Relaxed structures: InGa2P3

In InGa2P3, a fraction x of the P atoms was replaced by As. Every composition used one cell of 12 atoms with 6 of these sites, and the atoms and the lattice relaxed.

InGa2P3 (Cm), relaxed in r2SCAN (VASP):
{"group": "Cm", "cell": {"a": 20.536, "b": 3.947, "c": 6.87, "beta": 109.25}, "sites": [["Ga", "2a", 0.0022, 0, 0.0053], ["Ga", "2a", 0.1663, 0.5, 0.3277], ["Ga", "2a", 0.1669, 0, 0.8382], ["Ga", "2a", 0.3318, 0.5, 0.1613], ["In", "2a", 0.0009, 0.5, 0.4984], ["In", "2a", 0.3315, 0, 0.6675], ["P", "2a", 0.0447, 0.5, 0.196], ["P", "2a", 0.0454, 0, 0.7293], ["P", "2a", 0.2006, 0, 0.5354], ["P", "2a", 0.2092, 0.5, 0.0401], ["P", "2a", 0.3703, 0, 0.3557], ["P", "2a", 0.3802, 0.5, 0.895]]}

InGa2P3 (Cm), relaxed in PBEsol (VASP):
{"group": "Cm", "cell": {"a": 20.491, "b": 3.94, "c": 6.851, "beta": 109.28}, "sites": [["Ga", "2a", 0.0022, 0, 0.0054], ["Ga", "2a", 0.1665, 0.5, 0.328], ["Ga", "2a", 0.1668, 0, 0.8382], ["Ga", "2a", 0.3317, 0.5, 0.1614], ["In", "2a", 0.0009, 0.5, 0.4981], ["In", "2a", 0.3315, 0, 0.6675], ["P", "2a", 0.0448, 0.5, 0.1961], ["P", "2a", 0.0453, 0, 0.7289], ["P", "2a", 0.2007, 0, 0.5355], ["P", "2a", 0.2091, 0.5, 0.04], ["P", "2a", 0.3703, 0, 0.3558], ["P", "2a", 0.3802, 0.5, 0.895]]}

InGa2P3 (Cm), relaxed in LDA (SIESTA):
{"group": "Cm", "cell": {"a": 20.441, "b": 3.931, "c": 6.832, "beta": 109.3}, "sites": [["Ga", "2a", 0.0021, 0, 0.0054], ["Ga", "2a", 0.1666, 0.5, 0.3281], ["Ga", "2a", 0.1668, 0, 0.8382], ["Ga", "2a", 0.3317, 0.5, 0.1615], ["In", "2a", 0.0009, 0.5, 0.4983], ["In", "2a", 0.3315, 0, 0.6674], ["P", "2a", 0.0448, 0.5, 0.1965], ["P", "2a", 0.0451, 0, 0.7283], ["P", "2a", 0.2009, 0, 0.5357], ["P", "2a", 0.2091, 0.5, 0.04], ["P", "2a", 0.3705, 0, 0.3564], ["P", "2a", 0.38, 0.5, 0.8942]]}

In2Ga4AsP5 (Cm), relaxed in r2SCAN (VASP):
{"group": "Cm", "cell": {"a": 20.661, "b": 3.98, "c": 6.917, "beta": 109.21}, "sites": [["As", "2a", 0.3707, 0, 0.3568], ["Ga", "2a", 0.0024, 0, 0.0065], ["Ga", "2a", 0.1664, 0, 0.8378], ["Ga", "2a", 0.1665, 0.5, 0.327], ["Ga", "2a", 0.3301, 0.5, 0.1532], ["In", "2a", 0.004, 0.5, 0.502], ["In", "2a", 0.3304, 0, 0.6728], ["P", "2a", 0.0453, 0.5, 0.1959], ["P", "2a", 0.0458, 0, 0.7314], ["P", "2a", 0.2, 0, 0.5351], ["P", "2a", 0.2084, 0.5, 0.0374], ["P", "2a", 0.3802, 0.5, 0.8941]]}

In2Ga4AsP5 (Cm), relaxed in PBEsol (VASP):
{"group": "Cm", "cell": {"a": 20.601, "b": 3.969, "c": 6.894, "beta": 109.24}, "sites": [["As", "2a", 0.3708, 0, 0.3571], ["Ga", "2a", 0.0022, 0, 0.0065], ["Ga", "2a", 0.1663, 0, 0.8381], ["Ga", "2a", 0.1668, 0.5, 0.3273], ["Ga", "2a", 0.3299, 0.5, 0.1527], ["In", "2a", 0.0042, 0.5, 0.5018], ["In", "2a", 0.3302, 0, 0.6729], ["P", "2a", 0.0454, 0.5, 0.1956], ["P", "2a", 0.0457, 0, 0.7313], ["P", "2a", 0.1999, 0, 0.5353], ["P", "2a", 0.2084, 0.5, 0.0374], ["P", "2a", 0.3802, 0.5, 0.894]]}

In2Ga4AsP5 (Cm), relaxed in LDA (SIESTA):
{"group": "Cm", "cell": {"a": 20.547, "b": 3.96, "c": 6.874, "beta": 109.27}, "sites": [["As", "2a", 0.3709, 0, 0.3577], ["Ga", "2a", 0.0022, 0, 0.0065], ["Ga", "2a", 0.1663, 0, 0.8381], ["Ga", "2a", 0.1669, 0.5, 0.3275], ["Ga", "2a", 0.33, 0.5, 0.1528], ["In", "2a", 0.0042, 0.5, 0.5018], ["In", "2a", 0.3302, 0, 0.6729], ["P", "2a", 0.0454, 0.5, 0.196], ["P", "2a", 0.0455, 0, 0.7306], ["P", "2a", 0.2, 0, 0.5355], ["P", "2a", 0.2083, 0.5, 0.0374], ["P", "2a", 0.38, 0.5, 0.8932]]}

In2Ga4As3P3 (Cm), relaxed in r2SCAN (VASP):
{"group": "Cm", "cell": {"a": 20.898, "b": 4.028, "c": 7.018, "beta": 109.31}, "sites": [["As", "2a", 0.0447, 0, 0.732], ["As", "2a", 0.201, 0, 0.5343], ["As", "2a", 0.3707, 0, 0.3556], ["Ga", "2a", 0.0002, 0, 0.0119], ["Ga", "2a", 0.1652, 0.5, 0.3181], ["Ga", "2a", 0.168, 0, 0.8444], ["Ga", "2a", 0.3297, 0.5, 0.1555], ["In", "2a", 0.0031, 0.5, 0.493], ["In", "2a", 0.3342, 0, 0.6756], ["P", "2a", 0.0446, 0.5, 0.1932], ["P", "2a", 0.209, 0.5, 0.0385], ["P", "2a", 0.3796, 0.5, 0.8979]]}

In2Ga4As3P3 (Cm), relaxed in PBEsol (VASP):
{"group": "Cm", "cell": {"a": 20.84, "b": 4.018, "c": 6.996, "beta": 109.34}, "sites": [["As", "2a", 0.0445, 0, 0.7317], ["As", "2a", 0.2011, 0, 0.5347], ["As", "2a", 0.3709, 0, 0.3557], ["Ga", "2a", 0.1654, 0.5, 0.3181], ["Ga", "2a", 0.1681, 0, 0.8453], ["Ga", "2a", 0.3295, 0.5, 0.1555], ["Ga", "2a", 0.4999, 0.5, 0.0122], ["In", "2a", 0.0034, 0.5, 0.4921], ["In", "2a", 0.3343, 0, 0.6758], ["P", "2a", 0.0447, 0.5, 0.1924], ["P", "2a", 0.2089, 0.5, 0.0385], ["P", "2a", 0.3794, 0.5, 0.898]]}

In2Ga4As3P3 (Cm), relaxed in LDA (SIESTA):
{"group": "Cm", "cell": {"a": 20.786, "b": 4.008, "c": 6.975, "beta": 109.36}, "sites": [["As", "2a", 0.0445, 0, 0.7315], ["As", "2a", 0.2012, 0, 0.5349], ["As", "2a", 0.371, 0, 0.3558], ["Ga", "2a", 0.1655, 0.5, 0.3184], ["Ga", "2a", 0.1681, 0, 0.8454], ["Ga", "2a", 0.3295, 0.5, 0.1551], ["Ga", "2a", 0.4999, 0.5, 0.0124], ["In", "2a", 0.0033, 0.5, 0.4925], ["In", "2a", 0.3342, 0, 0.6753], ["P", "2a", 0.0447, 0.5, 0.1932], ["P", "2a", 0.2089, 0.5, 0.0387], ["P", "2a", 0.3792, 0.5, 0.8968]]}

In2Ga4As5P (Cm), relaxed in PBEsol (VASP):
{"group": "Cm", "cell": {"a": 21.168, "b": 4.069, "c": 7.082, "beta": 109.38}, "sites": [["As", "2a", 0.0448, 0, 0.728], ["As", "2a", 0.2004, 0, 0.5334], ["As", "2a", 0.2083, 0.5, 0.0403], ["As", "2a", 0.3715, 0, 0.3575], ["As", "2a", 0.3807, 0.5, 0.8968], ["Ga", "2a", 0.004, 0, 0.0134], ["Ga", "2a", 0.1633, 0.5, 0.3247], ["Ga", "2a", 0.1668, 0, 0.8367], ["Ga", "2a", 0.3313, 0.5, 0.1626], ["In", "2a", 0.0023, 0.5, 0.4929], ["In", "2a", 0.332, 0, 0.6678], ["P", "2a", 0.0446, 0.5, 0.196]]}

In2Ga4As5P (Cm), relaxed in LDA (SIESTA):
{"group": "Cm", "cell": {"a": 21.108, "b": 4.058, "c": 7.061, "beta": 109.39}, "sites": [["As", "2a", 0.0446, 0, 0.7276], ["As", "2a", 0.2006, 0, 0.5336], ["As", "2a", 0.2083, 0.5, 0.0403], ["As", "2a", 0.3716, 0, 0.3579], ["As", "2a", 0.3806, 0.5, 0.8959], ["Ga", "2a", 0.004, 0, 0.0134], ["Ga", "2a", 0.1634, 0.5, 0.3248], ["Ga", "2a", 0.1667, 0, 0.8368], ["Ga", "2a", 0.3314, 0.5, 0.1626], ["In", "2a", 0.0023, 0.5, 0.4931], ["In", "2a", 0.332, 0, 0.6675], ["P", "2a", 0.0445, 0.5, 0.1965]]}

InGa2As3 (Cm), relaxed in r2SCAN (VASP):
{"group": "Cm", "cell": {"a": 21.342, "b": 4.105, "c": 7.136, "beta": 109.29}, "sites": [["As", "2a", 0.0446, 0.5, 0.197], ["As", "2a", 0.045, 0, 0.7279], ["As", "2a", 0.2011, 0, 0.5362], ["As", "2a", 0.2092, 0.5, 0.0403], ["As", "2a", 0.3706, 0, 0.3565], ["As", "2a", 0.3799, 0.5, 0.8933], ["Ga", "2a", 0.0021, 0, 0.0053], ["Ga", "2a", 0.1664, 0.5, 0.3284], ["Ga", "2a", 0.1667, 0, 0.8382], ["Ga", "2a", 0.3319, 0.5, 0.1612], ["In", "2a", 0.0009, 0.5, 0.4986], ["In", "2a", 0.3316, 0, 0.6672]]}

InGa2As3 (Cm), relaxed in PBEsol (VASP):
{"group": "Cm", "cell": {"a": 21.309, "b": 4.099, "c": 7.124, "beta": 109.32}, "sites": [["As", "2a", 0.0447, 0.5, 0.1969], ["As", "2a", 0.0449, 0, 0.7276], ["As", "2a", 0.2011, 0, 0.5359], ["As", "2a", 0.2091, 0.5, 0.0399], ["As", "2a", 0.3707, 0, 0.3574], ["As", "2a", 0.3798, 0.5, 0.8937], ["Ga", "2a", 0.002, 0, 0.0051], ["Ga", "2a", 0.1667, 0.5, 0.3281], ["Ga", "2a", 0.1668, 0, 0.8378], ["Ga", "2a", 0.3319, 0.5, 0.1619], ["In", "2a", 0.0009, 0.5, 0.4982], ["In", "2a", 0.3316, 0, 0.6676]]}

InGa2As3 (Cm), relaxed in LDA (SIESTA):
{"group": "Cm", "cell": {"a": 21.249, "b": 4.088, "c": 7.103, "beta": 109.33}, "sites": [["As", "2a", 0.0447, 0.5, 0.1973], ["As", "2a", 0.0448, 0, 0.727], ["As", "2a", 0.2013, 0, 0.5362], ["As", "2a", 0.2091, 0.5, 0.04], ["As", "2a", 0.3707, 0, 0.3577], ["As", "2a", 0.3796, 0.5, 0.8929], ["Ga", "2a", 0.002, 0, 0.0051], ["Ga", "2a", 0.1667, 0.5, 0.3284], ["Ga", "2a", 0.1668, 0, 0.8379], ["Ga", "2a", 0.3319, 0.5, 0.1619], ["In", "2a", 0.0008, 0.5, 0.4982], ["In", "2a", 0.3316, 0, 0.6674]]}
